Relaxed structures: Rh2ZnGe

In Rh2ZnGe, one Rh atom in 16 was replaced by Co or Ir. All runs used one cell of 32 atoms, in which the atoms and the lattice relaxed.

Rh2ZnGe (P4/mmm), relaxed in r2SCAN+rVV10:
{"group": "P4/mmm", "cell": {"a": 2.996, "c": 5.988}, "sites": [["Ge", "1d", 0.5, 0.5, 0.5], ["Rh", "2g", 0, 0, 0.2594], ["Zn", "1c", 0.5, 0.5, 0]]}

Rh2ZnGe (P4/mmm), relaxed in HSE06:
{"group": "P4/mmm", "cell": {"a": 2.996, "c": 6.035}, "sites": [["Ge", "1d", 0.5, 0.5, 0.5], ["Rh", "2g", 0, 0, 0.263], ["Zn", "1c", 0.5, 0.5, 0]]}

Co substituting for Rh in Rh2ZnGe (P4/mmm), 1 in 16, relaxed in r2SCAN:
{"group": "I4mm", "cell": {"a": 8.477, "c": 11.993}, "sites": [["Co", "2a", 0, 0, 0.1362], ["Ge", "8d", 0, 0.2463, 0.2477], ["Ge", "8d", 0, 0.2512, 0.7502], ["Rh", "2a", 0, 0, 0.3696], ["Rh", "2a", 0, 0, 0.6302], ["Rh", "2a", 0, 0, 0.87], ["Rh", "4b", 0, 0.5, 0.1291], ["Rh", "4b", 0, 0.5, 0.3698], ["Rh", "8c", 0.2494, 0.2494, 0.1295], ["Rh", "8c", 0.2496, 0.2496, 0.87], ["Zn", "8d", 0, 0.2445, 0.0021], ["Zn", "8d", 0, 0.2503, 0.4995]]}

Co substituting for Rh in Rh2ZnGe (P4/mmm), 1 in 16, relaxed in PBEsol:
{"group": "I4mm", "cell": {"a": 8.446, "c": 11.952}, "sites": [["Co", "2a", 0, 0, 0.1363], ["Ge", "8d", 0, 0.2463, 0.2478], ["Ge", "8d", 0, 0.2512, 0.7502], ["Rh", "2a", 0, 0, 0.3705], ["Rh", "2a", 0, 0, 0.6296], ["Rh", "2a", 0, 0, 0.8699], ["Rh", "4b", 0, 0.5, 0.1287], ["Rh", "4b", 0, 0.5, 0.3702], ["Rh", "8c", 0.2497, 0.2497, 0.8704], ["Rh", "8c", 0.2498, 0.2498, 0.1291], ["Zn", "8d", 0, 0.2442, 0.0021], ["Zn", "8d", 0, 0.2504, 0.4995]]}

Co substituting for Rh in Rh2ZnGe (P4/mmm), 1 in 16, relaxed in r2SCAN+rVV10:
{"group": "I4mm", "cell": {"a": 8.451, "c": 11.942}, "sites": [["Co", "2a", 0, 0, 0.8642], ["Ge", "8d", 0, 0.2462, 0.7523], ["Ge", "8d", 0, 0.2512, 0.2498], ["Rh", "2a", 0, 0, 0.1299], ["Rh", "2a", 0, 0, 0.3701], ["Rh", "2a", 0, 0, 0.6301], ["Rh", "4b", 0, 0.5, 0.1299], ["Rh", "4b", 0, 0.5, 0.3711], ["Rh", "8c", 0.2495, 0.2495, 0.8707], ["Rh", "8c", 0.2496, 0.2496, 0.1297], ["Zn", "8d", 0, 0.2444, 0.9979], ["Zn", "8d", 0, 0.2503, 0.5005]]}

Co substituting for Rh in Rh2ZnGe (P4/mmm), 1 in 16, relaxed in HSE06:
{"group": "I4mm", "cell": {"a": 8.447, "c": 12.044}, "sites": [["Co", "2a", 0, 0, 0.1361], ["Ge", "8d", 0, 0.2472, 0.2481], ["Ge", "8d", 0, 0.2511, 0.7503], ["Rh", "2a", 0, 0, 0.3658], ["Rh", "2a", 0, 0, 0.632], ["Rh", "2a", 0, 0, 0.8683], ["Rh", "4b", 0, 0.5, 0.131], ["Rh", "4b", 0, 0.5, 0.3682], ["Rh", "8c", 0.2484, 0.2484, 0.1315], ["Rh", "8c", 0.2494, 0.2494, 0.8686], ["Zn", "8d", 0, 0.2451, 0.0017], ["Zn", "8d", 0, 0.25, 0.4997]]}

Ir substituting for Rh in Rh2ZnGe (P4/mmm), 1 in 16, relaxed in r2SCAN:
{"group": "I4mm", "cell": {"a": 8.504, "c": 12.032}, "sites": [["Ge", "8d", 0, 0.25, 0.7501], ["Ge", "8d", 0, 0.2502, 0.2502], ["Ir", "2a", 0, 0, 0.13], ["Rh", "2a", 0, 0, 0.3709], ["Rh", "2a", 0, 0, 0.6302], ["Rh", "2a", 0, 0, 0.8706], ["Rh", "4b", 0, 0.5, 0.1306], ["Rh", "4b", 0, 0.5, 0.3703], ["Rh", "8c", 0.2498, 0.2498, 0.6295], ["Rh", "8c", 0.2499, 0.2499, 0.3696], ["Zn", "8d", 0, 0.2502, 0.5], ["Zn", "8d", 0, 0.251, 0.9997]]}

Ir substituting for Rh in Rh2ZnGe (P4/mmm), 1 in 16, relaxed in PBEsol:
{"group": "I4mm", "cell": {"a": 8.472, "c": 11.991}, "sites": [["Ge", "8d", 0, 0.2499, 0.75], ["Ge", "8d", 0, 0.2504, 0.2503], ["Ir", "2a", 0, 0, 0.1292], ["Rh", "2a", 0, 0, 0.3711], ["Rh", "2a", 0, 0, 0.6297], ["Rh", "2a", 0, 0, 0.871], ["Rh", "4b", 0, 0.5, 0.1301], ["Rh", "4b", 0, 0.5, 0.3706], ["Rh", "8c", 0.2499, 0.2499, 0.6292], ["Rh", "8c", 0.2499, 0.2499, 0.3702], ["Zn", "8d", 0, 0.2502, 0.5], ["Zn", "8d", 0, 0.2511, 0.9996]]}

Ir substituting for Rh in Rh2ZnGe (P4/mmm), 1 in 16, relaxed in r2SCAN+rVV10:
{"group": "I4mm", "cell": {"a": 8.477, "c": 11.981}, "sites": [["Ge", "8d", 0, 0.2499, 0.2499], ["Ge", "8d", 0, 0.2503, 0.7498], ["Ir", "2a", 0, 0, 0.8704], ["Rh", "2a", 0, 0, 0.1291], ["Rh", "2a", 0, 0, 0.37], ["Rh", "2a", 0, 0, 0.6289], ["Rh", "4b", 0, 0.5, 0.1295], ["Rh", "4b", 0, 0.5, 0.3697], ["Rh", "8c", 0.2498, 0.2498, 0.3707], ["Rh", "8c", 0.2499, 0.2499, 0.6301], ["Zn", "8d", 0, 0.2502, 0.5], ["Zn", "8d", 0, 0.2511, 0.0003]]}

Ir substituting for Rh in Rh2ZnGe (P4/mmm), 1 in 16, relaxed in HSE06:
{"group": "I4mm", "cell": {"a": 8.475, "c": 12.081}, "sites": [["Ge", "8d", 0, 0.2501, 0.7501], ["Ge", "8d", 0, 0.2503, 0.2503], ["Ir", "2a", 0, 0, 0.1316], ["Rh", "2a", 0, 0, 0.3695], ["Rh", "2a", 0, 0, 0.6317], ["Rh", "2a", 0, 0, 0.8691], ["Rh", "4b", 0, 0.5, 0.1321], ["Rh", "4b", 0, 0.5, 0.3688], ["Rh", "8c", 0.2498, 0.2498, 0.6309], ["Rh", "8c", 0.25, 0.25, 0.3682], ["Zn", "8d", 0, 0.2503, 0.5], ["Zn", "8d", 0, 0.2509, 0.9997]]}
